Relaxed structures: La3Ni2Si3

Films of La3Ni2Si3 were cut with (001), (010) or (110) faces. Each has the bulk's composition, and bare surfaces. Indices refer to the conventional cell of the ordered crystal (Cmcm). The in-plane lattice was held at the bulk's, and all atoms relaxed.

La3Ni2Si3 (Cmcm), relaxed in PBEsol:
{"group": "Cmcm", "cell": {"a": 4.074, "b": 10.898, "c": 15.179}, "sites": [["La", "4c", 0, 0.0623, 0.75], ["La", "8f", 0, 0.3531, 0.5941], ["Ni", "8f", 0, 0.36, 0.1201], ["Si", "4c", 0, 0.2313, 0.25], ["Si", "8f", 0, 0.0799, 0.5533]]}

La3Ni2Si3 (Cmcm), relaxed in r2SCAN+rVV10:
{"group": "Cmcm", "cell": {"a": 4.118, "b": 10.982, "c": 15.34}, "sites": [["La", "4c", 0, 0.0628, 0.75], ["La", "8f", 0, 0.3526, 0.5937], ["Ni", "8f", 0, 0.3618, 0.1202], ["Si", "4c", 0, 0.2328, 0.25], ["Si", "8f", 0, 0.0791, 0.5536]]}

The (001) surface of La3Ni2Si3 (Cmcm), 7.6 Å film, relaxed in r2SCAN:
8
Lattice="5.887 -0.0064 0 -1.4468 3.8718 0 0 0 18.9699" pbc="T T F"
Si 0.796 0.297 6.609
La 3.647 1.363 7.062
Ni 0.763 2.492 7.445
La 0.616 0.23 9.485
Si 2.046 2.971 9.485
Ni 0.763 2.492 11.525
La 3.647 1.363 11.908
Si 0.796 0.297 12.361

The (001) surface of La3Ni2Si3 (Cmcm), 7.6 Å film, relaxed in PBEsol:
8
Lattice="5.8167 -0.0016 0 -1.4265 3.8174 0 0 0 18.9699" pbc="T T F"
Si 0.769 0.288 6.631
La 3.605 1.347 7.124
Ni 0.769 2.462 7.461
La 0.605 0.226 9.485
Si 2.038 2.937 9.485
Ni 0.769 2.462 11.509
La 3.605 1.347 11.846
Si 0.769 0.288 12.339

The (001) surface of La3Ni2Si3 (Cmcm), 7.6 Å film, relaxed in r2SCAN+rVV10:
8
Lattice="5.865 -0.006 0 -1.4411 3.8567 0 0 0 18.9699" pbc="T T F"
Si 0.79 0.295 6.609
La 3.636 1.359 7.066
Ni 0.763 2.483 7.451
La 0.609 0.228 9.485
Si 2.041 2.96 9.485
Ni 0.763 2.483 11.519
La 3.636 1.359 11.904
Si 0.79 0.295 12.361

The (010) surface of La3Ni2Si3 (Cmcm), 10.9 Å film, relaxed in r2SCAN:
32
Lattice="15.3961 0 0 0 4.1333 0 0 0 22.5479" pbc="T T F"
La 3.849 0 6.411
Si 0.82 0 6.872
Si 6.878 0 6.872
Ni 1.837 2.067 7.304
Ni 5.861 2.067 7.304
La 9.152 2.067 7.417
La 13.942 2.067 7.417
Si 11.547 0 8.282
Si 3.849 2.067 8.649
Ni 9.478 0 9.636
Ni 13.616 0 9.636
La 1.513 0 9.753
La 6.185 0 9.753
Si 8.53 2.067 10.411
Si 14.565 2.067 10.411
La 11.547 2.067 10.505
La 3.849 2.067 12.043
Si 0.831 2.067 12.137
Si 6.867 2.067 12.137
La 9.211 0 12.795
La 13.883 0 12.795
Ni 1.78 0 12.911
Ni 5.918 0 12.911
Si 11.547 2.067 13.899
Si 3.849 0 14.266
La 1.454 2.067 15.131
La 6.244 2.067 15.131
Ni 9.535 2.067 15.244
Ni 13.559 2.067 15.244
Si 8.519 0 15.676
Si 14.576 0 15.676
La 11.547 0 16.137

The (010) surface of La3Ni2Si3 (Cmcm), 10.9 Å film, relaxed in PBEsol:
32
Lattice="15.1769 0 0 0 4.0752 0 0 0 22.5479" pbc="T T F"
La 3.794 0 6.542
Si 0.776 0 6.993
Si 6.813 0 6.993
Ni 1.814 2.038 7.421
Ni 5.774 2.038 7.421
La 9.044 2.038 7.431
La 13.721 2.038 7.431
Si 11.383 0 8.27
Si 3.794 2.038 8.775
Ni 9.304 0 9.57
Ni 13.461 0 9.57
La 1.536 0 9.833
La 6.053 0 9.833
Si 8.39 2.038 10.392
Si 14.375 2.038 10.392
La 11.383 2.038 10.492
La 3.794 2.038 12.056
Si 0.802 2.038 12.155
Si 6.787 2.038 12.155
La 9.124 0 12.715
La 13.641 0 12.715
Ni 1.716 0 12.978
Ni 5.872 0 12.978
Si 11.383 2.038 13.773
Si 3.794 0 14.278
La 1.456 2.038 15.117
La 6.133 2.038 15.117
Ni 9.403 2.038 15.127
Ni 13.363 2.038 15.127
Si 8.364 0 15.555
Si 14.401 0 15.555
La 11.383 0 16.006

The (010) surface of La3Ni2Si3 (Cmcm), 10.9 Å film, relaxed in r2SCAN+rVV10:
32
Lattice="15.3388 0 0 0 4.1171 0 0 0 22.5479" pbc="T T F"
La 3.835 0 6.431
Si 0.809 0 6.891
Si 6.861 0 6.891
Ni 1.83 2.059 7.327
Ni 5.84 2.059 7.327
La 9.127 2.059 7.416
La 13.881 2.059 7.416
Si 11.504 0 8.285
Si 3.835 2.059 8.673
Ni 9.439 0 9.633
Ni 13.569 0 9.633
La 1.515 0 9.764
La 6.154 0 9.764
Si 8.493 2.059 10.407
Si 14.516 2.059 10.407
La 11.504 2.059 10.512
La 3.835 2.059 12.036
Si 0.823 2.059 12.141
Si 6.846 2.059 12.141
La 9.185 0 12.783
La 13.823 0 12.783
Ni 1.769 0 12.914
Ni 5.9 0 12.914
Si 11.504 2.059 13.874
Si 3.835 0 14.263
La 1.458 2.059 15.132
La 6.212 2.059 15.132
Ni 9.499 2.059 15.221
Ni 13.509 2.059 15.221
Si 8.478 0 15.657
Si 14.53 0 15.657
La 11.504 0 16.117

The (110) surface of La3Ni2Si3 (Cmcm), 7.6 Å film, relaxed in r2SCAN:
32
Lattice="15.3961 0 0 0 5.887 0 0 0 19.563" pbc="T T F"
La 8.912 4.957 6.804
La 14.182 4.957 6.804
Si 3.849 3.869 6.906
Ni 1.844 4.967 6.96
Ni 5.854 4.967 6.96
La 11.547 1.987 7.399
Si 8.58 2.019 7.644
Si 14.514 2.019 7.644
La 3.849 0.863 7.736
Si 0.88 0.628 8.38
Si 6.818 0.628 8.38
Si 11.547 4.807 8.602
Ni 9.595 3.553 9.118
Ni 13.499 3.553 9.118
La 1.573 3.625 9.168
La 6.125 3.625 9.168
La 9.271 0.703 10.395
La 13.823 0.703 10.395
Ni 1.897 0.775 10.445
Ni 5.801 0.775 10.445
Si 3.849 5.408 10.961
Si 8.578 3.7 11.183
Si 14.516 3.7 11.183
La 11.547 3.465 11.827
Si 0.882 2.309 11.919
Si 6.816 2.309 11.919
La 3.849 2.34 12.164
Ni 9.542 5.247 12.603
Ni 13.552 5.247 12.603
Si 11.547 0.459 12.657
La 1.214 5.258 12.759
La 6.484 5.258 12.759

The (110) surface of La3Ni2Si3 (Cmcm), 7.6 Å film, relaxed in PBEsol:
32
Lattice="15.1769 0 0 0 5.8167 0 0 0 19.563" pbc="T T F"
La 8.808 4.941 6.792
La 13.957 4.941 6.792
Si 3.794 3.779 6.986
Ni 1.804 4.89 6.963
Ni 5.784 4.89 6.963
La 11.383 2.027 7.425
Si 8.45 2.037 7.632
Si 14.315 2.037 7.632
La 3.794 0.797 7.907
Si 0.836 0.593 8.385
Si 6.753 0.593 8.385
Si 11.383 4.85 8.615
Ni 9.457 3.553 9.123
Ni 13.309 3.553 9.123
La 1.532 3.554 9.187
La 6.057 3.554 9.187
Ni 1.868 0.723 10.44
Ni 5.72 0.723 10.44
La 9.12 0.722 10.376
La 13.645 0.722 10.376
Si 3.794 5.243 10.948
Si 8.424 3.683 11.178
Si 14.341 3.683 11.178
La 11.383 3.479 11.656
Si 0.862 2.239 11.931
Si 6.727 2.239 11.931
La 3.794 2.249 12.138
Si 11.383 0.497 12.577
Ni 9.393 5.203 12.6
Ni 13.372 5.203 12.6
La 1.219 5.152 12.771
La 6.369 5.152 12.771

The (110) surface of La3Ni2Si3 (Cmcm), 7.6 Å film, relaxed in r2SCAN+rVV10:
32
Lattice="15.3388 0 0 0 5.865 0 0 0 19.563" pbc="T T F"
La 8.88 4.948 6.787
La 14.129 4.948 6.787
Si 3.835 3.848 6.904
Ni 1.829 4.939 6.964
Ni 5.841 4.939 6.964
La 11.504 1.993 7.403
Si 8.538 2.024 7.639
Si 14.47 2.024 7.639
La 3.835 0.857 7.744
Si 0.873 0.617 8.384
Si 6.797 0.617 8.384
Si 11.504 4.806 8.608
Ni 9.559 3.547 9.119
Ni 13.45 3.547 9.119
La 1.57 3.604 9.179
La 6.099 3.604 9.179
La 9.24 0.707 10.384
La 13.769 0.707 10.384
Ni 1.889 0.764 10.444
Ni 5.78 0.764 10.444
Si 3.835 5.37 10.955
Si 8.542 3.694 11.179
Si 14.466 3.694 11.179
La 11.504 3.455 11.819
Si 0.869 2.287 11.924
Si 6.801 2.287 11.924
La 3.835 2.319 12.16
Ni 9.498 5.238 12.599
Ni 13.51 5.238 12.599
Si 11.504 0.463 12.659
La 1.21 5.229 12.776
La 6.459 5.229 12.776
